Relaxed structures from a DFT study of P on O's site in HfO2 (P21/c)

They can include metastable forms and reference structures, such as a clean host or a free molecule. Learned potentials proposed many of the starting structures, and made any amorphous part.

A periodic cell (Hf48O95P, charge +1), relaxed in r2SCAN:
144
Lattice="-4.249 10.3634 -5.2171 -4.249 -10.3634 -5.2171 -6.8419 0 10.4537" pbc="T T T"
Hf -7.731 0.047 -8.958
O -9.145 1.305 -7.893
O -8.662 -1.331 -7.698
P -6.295 1.853 -7.642
O -6.836 -4.289 -7.034
Hf -10.27 -0.216 -6.715
Hf -8.011 -2.811 -6.292
Hf -8.226 2.524 -6.231
O -6.294 -6.897 -5.998
O -6.332 -1.612 -6.014
O -6.454 3.678 -5.842
O -4.453 1.24 -5.389
O -4.431 -9.143 -5.309
O -4.473 -3.933 -5.338
O -9.658 1.271 -5.299
O -4.488 6.411 -5.342
O -9.111 -1.247 -5.101
O -7.222 1.594 -4.615
O -7.255 -3.462 -4.441
O -7.294 6.858 -4.426
Hf -5.584 -7.536 -4.109
Hf -10.682 -2.356 -4.113
Hf -5.558 -2.347 -4.134
Hf -5.579 2.823 -4.15
Hf -5.617 7.929 -4.144
Hf -8.471 -4.94 -3.702
Hf -3.328 -4.942 -3.695
Hf -8.451 0.219 -3.707
Hf -3.341 0.229 -3.712
Hf -3.347 5.381 -3.702
Hf -8.469 5.393 -3.643
O -6.777 -6.047 -3.408
O -11.858 -0.854 -3.381
O -6.76 -0.903 -3.38
O -6.806 4.222 -3.309
O -10.033 -3.832 -2.717
O -4.928 -3.81 -2.727
O -10.013 1.334 -2.717
O -4.903 1.339 -2.749
O -4.912 6.512 -2.727
O -4.509 -6.45 -2.478
O -9.541 -1.316 -2.484
O -4.426 -1.312 -2.5
O -9.567 3.848 -2.45
O -4.43 3.856 -2.489
O -7.66 0.947 -1.88
O -7.725 -4.26 -1.825
O -2.601 -4.273 -1.834
O -2.589 0.889 -1.82
O -7.694 6.08 -1.797
O -12.849 0.881 -1.722
Hf -6.054 -5.341 -1.518
Hf -11.114 -0.197 -1.499
Hf -5.991 -0.206 -1.528
Hf -5.995 4.956 -1.502
Hf -8.897 -2.774 -1.074
Hf -3.8 -2.804 -1.104
Hf -8.866 2.381 -1.085
Hf -3.769 2.374 -1.091
Hf -8.886 7.552 -1.062
O -7.179 -6.884 -0.779
O -12.299 -1.71 -0.778
O -7.194 -1.669 -0.768
O -2.085 -1.72 -0.801
O -7.178 8.651 -0.775
O -12.286 3.414 -0.728
O -7.176 3.5 -0.745
O -10.453 -3.908 -0.106
O -5.355 -3.908 -0.115
O -10.422 1.278 -0.132
O -5.316 1.265 -0.122
O -10.454 6.438 -0.09
O -5.332 6.453 -0.108
O -9.966 -6.425 0.144
O -9.98 -1.253 0.118
O -4.852 -1.255 0.116
O -4.846 3.933 0.123
O -4.925 -6.401 0.175
O -9.933 3.939 0.15
O -8.167 -8.635 0.845
O -13.259 -3.488 0.803
O -8.131 -3.472 0.809
O -8.07 1.679 0.766
O -3.003 1.701 0.802
O -8.133 6.902 0.824
O -13.239 1.633 1.049
Hf -6.481 -7.557 1.144
Hf -11.55 -2.395 1.08
Hf -6.4 -2.388 1.094
Hf -6.404 2.818 1.103
Hf -11.433 2.828 1.152
Hf -9.316 -4.948 1.536
Hf -9.206 0.188 1.488
Hf -4.198 0.211 1.525
Hf -9.301 5.41 1.552
O -7.54 -0.91 1.849
O -2.47 -0.885 1.816
O -7.597 4.296 1.839
O -12.655 4.427 1.757
O -7.632 -6.063 1.866
O -12.767 -0.918 1.853
O -10.612 1.289 2.433
O -10.888 -3.865 2.502
O -5.781 -3.864 2.519
O -5.744 1.331 2.501
O -10.865 6.532 2.518
O -10.37 -1.376 2.713
O -5.235 -1.352 2.737
O -5.277 3.859 2.743
O -10.405 -6.526 2.763
O -10.381 3.855 2.761
O -10.41 9.038 2.751
O -8.581 -4.334 3.447
O -8.473 0.858 3.443
O -3.456 0.88 3.426
O -8.555 6.055 3.43
Hf -11.98 -5.388 3.714
Hf -6.873 -5.415 3.749
Hf -11.846 -0.287 3.658
Hf -6.811 -0.233 3.727
Hf -12.001 4.958 3.709
Hf -6.843 4.968 3.711
Hf -9.784 -7.95 4.137
Hf -9.694 2.346 4.124
Hf -4.638 2.379 4.148
Hf -9.75 7.531 4.135
Hf -9.719 -2.824 4.157
O -8.006 -1.739 4.428
O -8.016 3.47 4.439
O -6.189 1.257 5.131
O -10.808 -1.272 5.345
O -10.876 9.039 5.33
O -10.82 -6.469 5.384
O -5.708 -1.256 5.369
O -10.852 3.892 5.352
O -9.019 -3.426 6.044
O -8.992 1.712 6.028
Hf -7.284 -2.376 6.324
Hf -7.29 2.807 6.316
Hf -5.083 0.215 6.782
O -8.467 -0.866 7.039
O -8.47 4.3 7.054
O -6.646 1.345 7.742
Hf -7.748 -0.231 8.909

A periodic cell (Hf24O47P, charge +1), relaxed in r2SCAN:
72
Lattice="5.9776 -5.1817 -5.2301 5.9776 5.1817 -5.2301 3.3847 0 10.4407" pbc="T T T"
O 8.479 0.891 -7.009
Hf 10.192 -0.204 -6.718
Hf 7.272 -2.774 -6.293
Hf 7.31 2.393 -6.297
O 8.98 -1.715 -6.017
O 10.733 1.31 -5.317
O 11.231 -1.316 -5.1
O 6.211 -1.235 -5.094
O 6.254 3.958 -5.104
O 7.99 1.802 -4.352
O 7.989 -3.434 -4.318
Hf 9.713 -2.346 -4.112
Hf 9.742 2.811 -4.101
Hf 6.853 0.238 -3.694
Hf 12.021 0.2 -3.748
O 8.578 -0.808 -3.433
O 5.408 -3.814 -2.694
O 5.26 1.336 -2.717
O 10.384 1.327 -2.708
O 5.743 -1.29 -2.496
O 10.886 -1.31 -2.501
O 5.769 3.827 -2.509
O 7.567 0.849 -1.768
O 2.453 0.89 -1.785
O 12.746 0.858 -1.842
Hf 4.155 -0.193 -1.526
Hf 9.323 -0.193 -1.536
Hf 14.473 -0.196 -1.545
Hf 6.328 2.316 -1.106
Hf 6.299 -2.672 -1.029
O 8.174 -1.844 -0.915
O 8.018 3.55 -0.932
O 3.03 -1.698 -0.766
P 7.492 -5.128 -0.677
O 4.826 1.244 -0.101
O 9.965 1.305 -0.126
O 5.341 -1.219 0.089
O 10.456 -1.2 0.1
O 12.308 1.717 0.791
O 7.196 1.757 0.755
O 7.055 -3.222 0.904
Hf 8.893 -2.359 1.056
Hf 8.931 2.799 1.104
Hf 0.889 0.169 1.517
Hf 11.126 0.227 1.533
Hf 6.074 0.251 1.483
O 7.805 -0.766 1.738
O 12.845 -0.836 1.826
O 2.685 -0.744 1.87
O 7.689 4.196 1.895
O 9.519 -3.838 2.45
O 4.49 1.366 2.489
O 9.557 1.366 2.493
O 5.052 -1.389 2.672
O 10.038 -1.327 2.732
O 10.055 3.862 2.713
O 6.746 0.887 3.407
Hf 8.47 -0.196 3.695
Hf 3.714 -0.135 3.678
Hf 5.618 -2.855 4.115
Hf 5.642 2.468 4.14
O 7.309 -1.713 4.401
O 7.328 3.511 4.468
O 9.105 -3.911 5.106
O 4.151 1.339 5.1
O 9.119 1.275 5.099
O 4.489 -1.24 5.315
O 6.357 1.756 6.054
Hf 8.038 -2.362 6.302
Hf 8.039 2.833 6.324
Hf 5.155 0.258 6.747
O 6.832 -0.868 7.027

A periodic cell (Hf48O95P, charge +3), relaxed in r2SCAN:
144
Lattice="-4.249 10.3634 -5.2171 -4.249 -10.3634 -5.2171 -6.8419 0 10.4537" pbc="T T T"
Hf -7.704 0.151 -9.007
O -9.108 1.285 -7.875
O -8.664 -1.311 -7.723
P -6.28 2.588 -7.561
O -6.851 -4.281 -7.029
Hf -10.305 -0.251 -6.734
Hf -8.028 -2.785 -6.304
Hf -8.38 2.462 -6.199
O -6.386 3.486 -6.087
O -6.34 -1.573 -6.006
O -4.501 1.255 -5.406
O -4.493 -9.105 -5.326
O -4.507 -3.913 -5.323
O -9.734 1.225 -5.289
O -4.462 6.468 -5.333
O -9.133 -1.26 -5.109
O -7.264 1.588 -4.666
O -7.281 -3.446 -4.445
O -7.284 6.865 -4.43
Hf -5.628 -7.535 -4.131
Hf -10.702 -2.375 -4.119
Hf -5.602 -2.331 -4.141
Hf -5.57 2.77 -4.13
Hf -5.612 7.974 -4.13
Hf -8.497 -4.939 -3.716
Hf -3.475 -4.928 -3.682
Hf -8.482 0.197 -3.701
Hf -3.335 0.215 -3.691
Hf -8.485 5.4 -3.666
Hf -3.348 5.403 -3.676
O -6.8 -6.032 -3.422
O -11.885 -0.884 -3.375
O -6.784 -0.894 -3.379
O -6.789 4.229 -3.445
O -4.924 1.339 -2.764
O -10.065 -3.838 -2.716
O -4.946 -3.815 -2.722
O -10.028 1.336 -2.716
O -4.926 6.521 -2.732
O -4.568 -6.472 -2.463
O -9.558 -1.316 -2.485
O -4.447 -1.321 -2.5
O -4.445 3.847 -2.506
O -9.577 3.854 -2.474
O -7.668 0.949 -1.899
O -7.756 -4.255 -1.834
O -2.589 -4.317 -1.831
O -12.836 0.907 -1.779
O -2.612 0.877 -1.824
O -7.708 6.053 -1.825
Hf -6.108 -5.349 -1.512
Hf -11.124 -0.198 -1.524
Hf -6.012 -0.223 -1.521
Hf -5.996 4.967 -1.53
Hf -8.923 -2.778 -1.065
Hf -3.791 -2.804 -1.086
Hf -8.852 2.395 -1.115
Hf -3.794 2.373 -1.088
Hf -8.899 7.539 -1.076
O -7.2 -6.901 -0.787
O -7.222 -1.663 -0.759
O -2.077 -1.725 -0.8
O -7.171 3.494 -0.79
O -2.088 3.469 -0.786
O -7.197 8.631 -0.786
O -12.322 -1.657 -0.725
O -10.501 -3.888 -0.088
O -5.356 -3.928 -0.116
O -10.422 1.265 -0.143
O -5.342 1.252 -0.127
O -10.455 6.423 -0.095
O -5.348 6.444 -0.127
O -10.001 -6.425 0.128
O -9.998 -1.251 0.138
O -4.868 -1.276 0.113
O -9.935 3.912 0.131
O -4.867 3.928 0.11
O -4.946 -6.43 0.172
O -8.198 -8.648 0.82
O -8.145 -3.498 0.788
O -13.278 -3.423 0.846
O -8.099 1.681 0.758
O -3.034 1.699 0.8
O -8.145 6.881 0.808
O -13.262 1.683 0.857
Hf -11.561 -2.368 1.119
Hf -6.424 -2.404 1.091
Hf -11.392 2.674 1.058
Hf -6.418 2.813 1.091
Hf -6.529 -7.567 1.151
Hf -9.348 -4.96 1.533
Hf -9.2 0.174 1.493
Hf -4.235 0.206 1.522
Hf -9.302 5.384 1.527
O -2.504 -0.885 1.811
O -7.623 4.281 1.837
O -7.663 -6.083 1.865
O -7.574 -0.94 1.873
O -12.771 -0.756 1.946
O -13 4.002 1.981
O -10.908 -3.868 2.517
O -5.793 -3.862 2.511
O -10.687 1.208 2.452
O -5.781 1.325 2.496
O -10.921 6.477 2.51
O -10.382 -1.41 2.747
O -5.265 -1.351 2.738
O -10.454 3.856 2.709
O -5.304 3.857 2.73
O -10.426 9.006 2.742
O -10.431 -6.527 2.759
O -8.574 -4.321 3.408
O -8.509 0.862 3.438
O -3.475 0.877 3.409
O -8.594 6.066 3.43
Hf -11.997 -5.4 3.713
Hf -6.872 -5.41 3.731
Hf -11.765 -0.297 3.712
Hf -6.837 -0.246 3.736
Hf -6.862 4.973 3.71
Hf -11.901 5.096 3.743
Hf -9.71 2.357 4.112
Hf -4.669 2.369 4.129
Hf -9.72 7.578 4.149
Hf -9.769 -7.966 4.159
Hf -9.723 -2.881 4.168
O -8.063 3.485 4.438
O -8.055 -6.88 4.52
O -8.05 -1.745 4.463
O -6.224 1.255 5.121
O -10.804 -1.273 5.343
O -10.926 3.936 5.333
O -10.869 9.114 5.336
O -10.879 -6.433 5.378
O -5.734 -1.272 5.36
O -8.975 -3.598 6.035
O -9.038 1.724 6.018
Hf -7.298 -2.394 6.312
Hf -7.305 2.805 6.321
Hf -5.103 0.212 6.765
O -8.495 -0.905 7.046
O -8.499 4.301 7.051
O -6.668 1.322 7.73
Hf -7.754 -0.22 8.906

A periodic cell (Hf24O47P, charge +3), relaxed in r2SCAN:
72
Lattice="5.9776 -5.1817 -5.2301 5.9776 5.1817 -5.2301 3.3847 0 10.4407" pbc="T T T"
O 8.41 0.803 -7.012
Hf 10.089 -0.286 -6.74
Hf 7.294 2.352 -6.321
O 8.982 -1.838 -5.956
O 10.656 1.225 -5.284
O 11.373 -1.23 -5.165
O 6.26 -1.286 -5.116
O 6.179 3.894 -5.13
O 7.94 1.814 -4.344
Hf 9.914 -2.316 -4.13
Hf 9.651 2.836 -4.091
O 8.034 -3.317 -3.686
Hf 6.885 0.184 -3.704
Hf 12.004 0.227 -3.731
O 8.705 -0.736 -3.519
O 5.206 -3.912 -2.69
O 5.306 1.331 -2.717
O 10.418 1.342 -2.707
O 5.726 -1.331 -2.516
O 10.961 -1.317 -2.53
O 5.782 3.858 -2.508
P 8.09 -3.498 -2.032
O 12.783 0.904 -1.889
O 7.591 0.76 -1.748
O 2.425 0.861 -1.713
Hf 14.442 -0.239 -1.567
Hf 9.394 -0.147 -1.607
Hf 4.163 -0.145 -1.521
O 8.225 -2.058 -1.208
Hf 6.477 2.363 -1.107
Hf 5.981 -2.759 -1.044
O 3.057 -1.756 -0.797
O 8.192 3.5 -0.843
O 4.874 1.305 -0.127
O 10.015 1.253 -0.137
O 10.351 -1.285 0.052
O 5.28 -1.198 0.136
O 7.138 -3.489 0.602
O 7.202 1.748 0.773
O 12.347 1.653 0.774
Hf 8.891 -2.464 1.046
Hf 8.919 2.799 1.077
Hf 0.711 0.064 1.496
Hf 6.068 0.234 1.487
Hf 11.099 0.192 1.483
O 7.75 -0.914 1.681
O 12.792 -0.946 1.826
O 7.743 4.321 1.779
O 2.543 -0.764 1.879
O 9.514 -3.837 2.469
O 9.55 1.315 2.458
O 4.592 1.364 2.467
O 4.972 -1.366 2.702
O 10.028 -1.362 2.669
O 10.029 3.834 2.729
O 6.79 0.836 3.402
Hf 3.566 -0.324 3.739
Hf 8.48 -0.21 3.666
Hf 10.609 -2.732 4.044
Hf 5.629 -2.84 4.14
Hf 5.612 2.356 4.125
O 7.34 -1.741 4.409
O 7.276 3.467 4.414
O 9.252 -3.935 5.131
O 4.051 1.199 5.133
O 9.109 1.219 5.087
O 4.567 -1.306 5.365
O 6.308 1.696 6.032
Hf 8.018 -2.357 6.299
Hf 8.005 2.739 6.296
Hf 5.137 0.187 6.771
O 6.84 -0.867 7.041

A periodic cell (Hf24O47P, charge +3), relaxed in r2SCAN:
72
Lattice="5.9776 -5.1817 -5.2301 5.9776 5.1817 -5.2301 3.3847 0 10.4407" pbc="T T T"
O 8.542 0.926 -7.055
Hf 10.233 -0.193 -6.733
Hf 7.295 -2.771 -6.326
Hf 7.318 2.377 -6.33
O 9.005 -1.693 -6.015
O 10.811 1.346 -5.266
O 6.233 3.935 -5.158
O 11.268 -1.304 -5.091
O 6.219 -1.247 -5.125
O 8.021 -3.484 -4.378
O 8.016 1.761 -4.418
Hf 9.694 -2.366 -4.139
Hf 9.718 2.81 -4.124
Hf 6.852 0.251 -3.732
Hf 11.868 0.125 -3.639
O 8.545 -0.859 -3.4
O 5.435 -3.808 -2.744
O 10.36 1.301 -2.696
O 5.272 1.353 -2.736
O 5.732 -1.264 -2.534
O 10.853 -1.324 -2.484
O 5.83 3.856 -2.524
O 12.794 0.971 -1.983
O 2.475 0.91 -1.835
O 7.606 0.944 -1.826
Hf 4.141 -0.166 -1.552
Hf 14.457 -0.199 -1.598
Hf 9.271 -0.199 -1.516
Hf 6.241 -2.603 -1.121
Hf 6.329 2.339 -1.113
P 7.407 -4.939 -0.86
O 8.085 -1.814 -0.836
O 3.025 -1.668 -0.756
O 7.966 3.862 -0.697
O 4.864 1.256 -0.138
O 9.974 1.279 -0.123
O 5.357 -1.235 0.077
O 10.443 -1.248 0.099
O 7.447 -3.936 0.499
O 7.259 1.714 0.685
O 12.351 1.659 0.726
Hf 8.997 -2.379 1.038
Hf 8.943 2.802 1.133
Hf 0.852 0.158 1.402
Hf 6.115 0.245 1.444
Hf 11.159 0.218 1.523
O 7.733 -0.963 1.749
O 12.867 -0.866 1.847
O 2.613 -0.808 1.921
O 7.629 4.168 1.888
O 9.554 -3.844 2.423
O 4.512 1.331 2.443
O 9.578 1.337 2.478
O 5.046 -1.413 2.629
O 10.053 -1.328 2.701
O 10.039 3.862 2.685
O 6.791 0.896 3.336
Hf 3.74 -0.177 3.605
Hf 8.485 -0.225 3.679
Hf 5.606 -2.855 4.121
Hf 5.663 2.421 4.115
O 7.277 -1.682 4.415
O 7.274 3.564 4.469
O 9.12 -3.919 5.053
O 4.121 1.274 5.052
O 9.121 1.268 5.071
O 4.485 -1.278 5.28
O 6.358 1.724 5.995
Hf 8.031 -2.357 6.257
Hf 8.033 2.825 6.297
Hf 5.167 0.23 6.717
O 6.819 -0.901 7.029

A periodic cell (Hf24O47P, charge +2, atomic moments summing to 0.7 μB), relaxed in r2SCAN:
72
Lattice="5.9776 -5.1817 -5.2301 5.9776 5.1817 -5.2301 3.3847 0 10.4407" pbc="T T T"
O 8.541 0.887 -7.04
Hf 10.219 -0.242 -6.722
Hf 7.294 -2.804 -6.321
Hf 7.333 2.365 -6.334
O 8.994 -1.74 -6.041
O 10.8 1.304 -5.307
O 11.214 -1.373 -5.102
O 6.24 -1.265 -5.123
O 6.254 3.912 -5.149
O 8.002 -3.484 -4.366
O 8.02 1.772 -4.395
Hf 9.711 -2.417 -4.133
Hf 9.745 2.79 -4.126
Hf 11.904 0.092 -3.716
Hf 6.882 0.223 -3.721
O 8.6 -0.849 -3.449
O 5.501 -3.831 -2.7
O 10.386 1.297 -2.724
O 5.307 1.357 -2.73
O 10.898 -1.366 -2.51
O 5.769 -1.279 -2.531
O 5.862 3.869 -2.486
O 12.764 0.859 -1.916
O 7.599 0.837 -1.797
O 2.488 0.868 -1.81
Hf 14.472 -0.221 -1.598
Hf 4.184 -0.182 -1.543
Hf 9.327 -0.215 -1.548
Hf 6.314 -2.62 -1.1
Hf 6.423 2.34 -1.099
O 8.182 -1.819 -0.901
O 8.2 3.462 -0.868
O 3.054 -1.697 -0.773
P 7.466 -4.919 -0.49
O 4.882 1.218 -0.117
O 10.02 1.245 -0.127
O 5.381 -1.262 0.093
O 10.503 -1.254 0.087
O 7.325 -3.569 0.661
O 7.233 1.711 0.764
O 12.365 1.674 0.763
Hf 9.018 -2.354 1.048
Hf 8.965 2.767 1.069
Hf 0.871 0.126 1.427
Hf 6.089 0.222 1.475
Hf 11.178 0.207 1.517
O 7.774 -0.912 1.739
O 12.906 -0.867 1.819
O 7.72 4.229 1.795
O 2.646 -0.776 1.896
O 9.565 -3.847 2.441
O 4.485 1.295 2.483
O 9.597 1.314 2.474
O 5.05 -1.425 2.657
O 10.08 -1.341 2.7
O 10.065 3.837 2.683
O 6.782 0.844 3.38
Hf 3.69 -0.254 3.673
Hf 8.503 -0.232 3.674
Hf 5.643 -2.883 4.111
Hf 5.658 2.388 4.116
O 7.337 -1.744 4.392
O 7.331 3.477 4.412
O 9.114 -3.954 5.069
O 9.143 1.246 5.075
O 4.137 1.256 5.082
O 4.571 -1.285 5.303
O 6.371 1.724 6.02
Hf 8.066 -2.377 6.273
Hf 8.058 2.796 6.294
Hf 5.186 0.212 6.732
O 6.869 -0.89 7.013

A periodic cell (Hf24O47P, charge +5), relaxed in HSE06:
72
Lattice="5.9776 -5.1817 -5.2301 5.9776 5.1817 -5.2301 3.3847 0 10.4407" pbc="T T T"
O 8.454 0.854 -7.054
Hf 10.146 -0.222 -6.808
Hf 7.289 2.35 -6.31
O 9.009 -1.777 -6.032
O 10.715 1.269 -5.292
O 11.42 -1.18 -5.233
O 6.253 -1.279 -5.118
O 6.164 3.872 -5.141
Hf 9.943 -2.173 -4.278
O 7.914 1.816 -4.326
Hf 9.645 2.805 -4.092
O 7.999 -3.266 -3.79
Hf 6.865 0.172 -3.696
Hf 12.052 0.241 -3.719
O 8.729 -0.686 -3.574
O 5.291 1.312 -2.679
O 10.445 1.356 -2.697
O 5.441 -3.919 -2.621
O 11.005 -1.307 -2.582
O 5.733 -1.343 -2.499
O 5.801 3.817 -2.541
P 8.462 -3.441 -2.292
O 12.814 0.932 -1.904
O 7.58 0.699 -1.72
O 2.428 0.862 -1.698
Hf 9.421 -0.119 -1.639
Hf 4.144 -0.169 -1.513
Hf 14.452 -0.236 -1.547
O 8.245 -2.142 -1.44
Hf 6.452 2.305 -1.103
Hf 6.095 -2.72 -0.988
O 3.025 -1.741 -0.762
O 8.165 3.397 -0.823
O 10.034 1.229 -0.117
O 10.297 -1.313 0.025
O 4.836 1.282 -0.025
O 5.29 -1.249 0.12
O 7.206 -3.473 0.571
O 12.385 1.638 0.777
O 7.153 1.732 0.81
Hf 8.934 -2.498 1.103
Hf 8.893 2.751 1.121
Hf 0.777 0.002 1.475
Hf 6.086 0.162 1.49
Hf 11.104 0.198 1.496
O 7.723 -0.919 1.645
O 12.815 -0.91 1.798
O 7.773 4.333 1.772
O 2.588 -0.769 1.899
O 9.541 -3.84 2.509
O 9.523 1.294 2.491
O 4.937 -1.327 2.732
O 9.985 -1.345 2.684
O 4.073 1.55 2.66
O 10.027 3.82 2.74
O 6.605 0.836 3.361
Hf 8.435 -0.188 3.682
Hf 3.491 -0.448 3.846
Hf 10.614 -2.729 4.057
Hf 5.652 -2.843 4.168
Hf 5.596 2.418 4.205
O 7.333 -1.715 4.434
O 7.263 3.466 4.426
O 9.263 -3.945 5.149
O 3.974 1.152 5.15
O 9.066 1.212 5.101
O 4.541 -1.355 5.393
O 6.257 1.722 6.056
Hf 8.053 -2.373 6.309
Hf 8.004 2.73 6.317
Hf 5.138 0.153 6.795
O 6.847 -0.882 7.054

A periodic cell (Hf24O47P, charge +4, net moment 1 μB), relaxed in HSE06:
72
Lattice="5.9776 -5.1817 -5.2301 5.9776 5.1817 -5.2301 3.3847 0 10.4407" pbc="T T T"
O 8.467 0.88 -7.073
Hf 10.139 -0.239 -6.79
Hf 7.25 -2.74 -6.337
O 8.996 -1.718 -5.958
O 10.681 1.247 -5.294
O 11.395 -1.233 -5.213
O 6.162 3.9 -5.178
O 6.201 -1.257 -5.112
O 7.978 1.69 -4.423
Hf 10.006 -2.436 -4.29
O 7.997 -3.369 -4.193
Hf 9.62 2.823 -4.097
Hf 11.985 0.22 -3.748
Hf 6.728 0.255 -3.736
O 8.383 -1.196 -3.298
O 5.262 1.343 -2.764
O 5.367 -3.912 -2.661
O 10.373 1.314 -2.745
O 10.849 -1.316 -2.604
O 5.792 3.857 -2.567
P 8.038 -2.61 -2.55
O 5.688 -1.311 -2.497
O 7.645 0.866 -1.899
O 12.756 0.944 -1.945
O 2.438 0.909 -1.769
Hf 14.42 -0.213 -1.603
Hf 4.116 -0.184 -1.542
Hf 9.4 -0.101 -1.52
Hf 6.513 2.389 -1.176
Hf 6.082 -2.733 -0.975
O 8.113 -1.739 -0.987
O 2.979 -1.701 -0.755
O 8.159 3.568 -0.841
O 4.913 1.271 -0.186
O 10.001 1.284 -0.133
O 10.39 -1.258 0.05
O 5.252 -1.243 0.139
O 7.212 -3.6 0.503
O 7.209 1.713 0.709
O 12.334 1.658 0.75
Hf 8.9 -2.438 1.021
Hf 8.898 2.825 1.063
Hf 0.742 0.086 1.408
Hf 6.085 0.21 1.475
Hf 11.098 0.203 1.498
O 7.706 -0.97 1.741
O 12.794 -0.915 1.814
O 7.683 4.281 1.789
O 2.519 -0.746 1.904
O 9.517 -3.84 2.436
O 4.525 1.289 2.424
O 9.534 1.322 2.453
O 4.913 -1.37 2.71
O 10.027 -1.348 2.69
O 10.011 3.847 2.685
O 6.775 0.871 3.349
Hf 3.529 -0.27 3.699
Hf 8.46 -0.222 3.656
Hf 5.62 -2.814 4.128
Hf 5.583 2.379 4.071
Hf 10.653 2.353 4.077
O 7.291 -1.703 4.434
O 7.229 3.51 4.395
O 3.974 1.262 5.021
O 9.145 -3.927 5.086
O 9.073 1.251 5.066
O 4.518 -1.254 5.313
O 6.264 1.709 5.965
Hf 7.994 -2.371 6.293
Hf 7.954 2.784 6.251
Hf 5.117 0.214 6.734
O 6.801 -0.881 7.042

A periodic cell (Hf24O47P, charge +3), relaxed in HSE06:
72
Lattice="5.9776 -5.1817 -5.2301 5.9776 5.1817 -5.2301 3.3847 0 10.4407" pbc="T T T"
O 8.489 0.893 -7.052
Hf 10.12 -0.185 -6.694
Hf 7.279 -2.773 -6.351
Hf 7.292 2.38 -6.312
O 8.986 -1.699 -6.029
O 10.744 1.308 -5.331
O 6.227 -1.251 -5.11
O 11.239 -1.34 -5.084
O 6.189 3.903 -5.102
O 8.042 -3.458 -4.425
O 8.001 1.76 -4.415
Hf 9.71 -2.338 -4.122
Hf 9.739 2.775 -4.136
Hf 11.991 0.218 -3.779
Hf 6.853 0.239 -3.699
O 8.566 -0.818 -3.438
O 5.584 -3.801 -2.682
O 10.395 1.331 -2.72
O 5.298 1.502 -2.726
O 10.877 -1.319 -2.529
O 5.74 -1.242 -2.491
O 6.134 4.134 -2.2
O 12.718 0.823 -1.862
O 2.464 0.898 -1.85
O 7.602 0.884 -1.784
Hf 14.432 -0.197 -1.595
Hf 4.127 -0.206 -1.548
Hf 9.346 -0.194 -1.548
P 7.105 5.009 -1.131
Hf 6.357 -2.642 -1.004
Hf 6.35 2.253 -1.041
O 8.198 -1.83 -0.923
O 3.013 -1.697 -0.798
O 8.07 3.705 -0.806
O 4.862 1.208 -0.117
O 9.993 1.275 -0.111
O 5.34 -1.252 0.085
O 10.486 -1.245 0.079
O 7.223 1.746 0.76
O 12.358 1.678 0.781
O 7.111 -3.309 0.864
Hf 8.908 -2.384 1.048
Hf 8.964 2.792 1.121
Hf 0.933 0.206 1.349
Hf 6.085 0.216 1.486
Hf 11.156 0.201 1.5
O 7.8 -0.806 1.728
O 7.748 4.326 1.734
O 13.017 -0.854 1.835
O 2.681 -0.809 1.81
O 9.531 -3.843 2.445
O 4.457 1.337 2.463
O 9.587 1.341 2.48
O 5.046 -1.381 2.664
O 10.064 -1.324 2.692
O 10.039 3.847 2.697
O 6.723 0.846 3.39
Hf 3.675 -0.21 3.587
Hf 8.468 -0.221 3.67
Hf 5.636 -2.865 4.125
Hf 5.549 2.415 4.074
O 7.287 3.438 4.329
O 7.334 -1.748 4.394
O 9.126 -3.93 5.059
O 3.982 1.236 5.054
O 9.097 1.242 5.08
O 4.498 -1.29 5.275
O 6.253 1.733 5.97
Hf 7.942 2.736 6.171
Hf 8.065 -2.359 6.295
Hf 5.116 0.206 6.716
O 6.845 -0.86 6.989

A periodic cell (Hf24O47P, charge +2, net moment 1 μB), relaxed in HSE06:
72
Lattice="5.9776 -5.1817 -5.2301 5.9776 5.1817 -5.2301 3.3847 0 10.4407" pbc="T T T"
O 8.435 0.856 -7.054
Hf 10.115 -0.263 -6.77
Hf 7.279 2.372 -6.359
Hf 7.257 -2.799 -6.325
O 8.989 -1.77 -6.043
O 10.665 1.249 -5.313
O 11.33 -1.238 -5.177
O 6.17 3.926 -5.173
O 6.211 -1.273 -5.112
O 8.019 -3.535 -4.43
O 7.926 1.832 -4.393
Hf 9.773 -2.387 -4.165
Hf 9.633 2.848 -4.108
Hf 11.956 0.198 -3.755
Hf 6.841 0.226 -3.73
O 8.632 -0.712 -3.551
O 5.27 1.358 -2.753
O 5.318 -3.889 -2.683
O 10.39 1.345 -2.745
O 10.909 -1.328 -2.551
O 5.699 -1.304 -2.507
O 5.78 3.877 -2.543
P 8.266 -2.974 -2.184
O 12.73 0.903 -1.909
O 7.588 0.847 -1.811
O 2.443 0.884 -1.84
Hf 14.407 -0.224 -1.599
Hf 9.366 -0.126 -1.619
Hf 4.153 -0.145 -1.55
Hf 6.433 2.401 -1.134
Hf 6.061 -2.741 -1.019
O 8.073 -1.82 -0.958
O 3.013 -1.7 -0.796
O 8.133 3.565 -0.835
O 4.879 1.288 -0.163
O 9.988 1.272 -0.166
O 10.35 -1.268 0.044
O 5.268 -1.228 0.127
O 7.151 -3.546 0.596
O 7.206 1.732 0.731
O 12.3 1.686 0.768
Hf 8.897 2.818 1.046
Hf 8.887 -2.436 1.07
Hf 0.751 0.149 1.415
Hf 6.074 0.234 1.458
Hf 11.084 0.194 1.475
O 7.719 -0.946 1.741
O 12.802 -0.899 1.782
O 7.694 4.296 1.773
O 2.526 -0.767 1.896
O 4.597 1.26 2.427
O 9.538 1.321 2.437
O 9.508 -3.854 2.45
O 4.913 -1.366 2.707
O 10.03 -1.36 2.685
O 10.01 3.843 2.679
O 6.807 0.872 3.363
Hf 3.494 -0.275 3.691
Hf 8.479 -0.222 3.662
Hf 5.603 -2.823 4.118
Hf 5.593 2.366 4.07
O 7.294 -1.714 4.411
O 7.253 3.479 4.389
O 9.071 -3.934 5.081
O 9.1 1.246 5.06
O 3.984 1.252 5.054
O 4.512 -1.263 5.306
O 6.282 1.715 5.973
Hf 7.998 -2.359 6.287
Hf 7.989 2.782 6.264
Hf 5.126 0.21 6.721
O 6.815 -0.869 7.012
